Relaxed structures: Sn3Ge5Te8

In Sn3Ge5Te8, every Te atom was replaced by S or Se. Each began in the structure of Sn3Ge5Te8, and the atoms and the lattice relaxed within its symmetry.

Sn3Ge5Te8 (Cm), relaxed in PBEsol (GPAW):
{"group": "Cm", "cell": {"a": 7.461, "b": 4.252, "c": 28.093, "beta": 94.52}, "sites": [["Ge", "2a", 0.001, 0.5, 0.4959], ["Ge", "2a", 0.1207, 0.5, 0.8689], ["Ge", "2a", 0.1299, 0, 0.3771], ["Ge", "2a", 0.2491, 0, 0.7505], ["Ge", "2a", 0.2514, 0.5, 0.2587], ["Sn", "2a", 0.3656, 0, 0.1316], ["Sn", "2a", 0.3687, 0.5, 0.6233], ["Sn", "2a", 0.487, 0.5, 0.9959], ["Te", "2a", 0.0387, 0.5, 0.6884], ["Te", "2a", 0.04, 0, 0.1963], ["Te", "2a", 0.1605, 0.5, 0.0607], ["Te", "2a", 0.1606, 0, 0.5521], ["Te", "2a", 0.2835, 0, 0.9249], ["Te", "2a", 0.2876, 0.5, 0.4335], ["Te", "2a", 0.4109, 0.5, 0.8067], ["Te", "2a", 0.4138, 0, 0.3145]]}

Sn3Ge5S8 (Cm), relaxed in PBEsol (GPAW):
{"group": "Cm", "cell": {"a": 6.8, "b": 3.859, "c": 25.489, "beta": 94.52}, "sites": [["Ge", "2a", 0.0046, 0.5, 0.4945], ["Ge", "2a", 0.1253, 0.5, 0.8671], ["Ge", "2a", 0.1348, 0, 0.3768], ["Ge", "2a", 0.2537, 0, 0.7499], ["Ge", "2a", 0.2557, 0.5, 0.2592], ["S", "2a", 0.0363, 0.5, 0.6891], ["S", "2a", 0.0383, 0, 0.1986], ["S", "2a", 0.1574, 0, 0.552], ["S", "2a", 0.1578, 0.5, 0.0615], ["S", "2a", 0.2805, 0, 0.9244], ["S", "2a", 0.2856, 0.5, 0.434], ["S", "2a", 0.4092, 0.5, 0.8068], ["S", "2a", 0.4122, 0, 0.3161], ["Sn", "2a", 0.3646, 0, 0.1319], ["Sn", "2a", 0.3675, 0.5, 0.6223], ["Sn", "2a", 0.4854, 0.5, 0.9946]]}

Sn3Ge5Se8 (Cm), relaxed in PBEsol (GPAW):
{"group": "Cm", "cell": {"a": 7.057, "b": 4.016, "c": 26.487, "beta": 94.62}, "sites": [["Ge", "2a", 0.0029, 0.5, 0.495], ["Ge", "2a", 0.1229, 0.5, 0.8678], ["Ge", "2a", 0.1329, 0, 0.3767], ["Ge", "2a", 0.2517, 0, 0.75], ["Ge", "2a", 0.2541, 0.5, 0.2585], ["Se", "2a", 0.0375, 0.5, 0.689], ["Se", "2a", 0.0395, 0, 0.1975], ["Se", "2a", 0.1586, 0, 0.5526], ["Se", "2a", 0.1591, 0.5, 0.0613], ["Se", "2a", 0.2814, 0, 0.9251], ["Se", "2a", 0.2864, 0.5, 0.4341], ["Se", "2a", 0.4098, 0.5, 0.8071], ["Se", "2a", 0.4132, 0, 0.3155], ["Sn", "2a", 0.3651, 0, 0.1314], ["Sn", "2a", 0.3682, 0.5, 0.6226], ["Sn", "2a", 0.4858, 0.5, 0.9949]]}
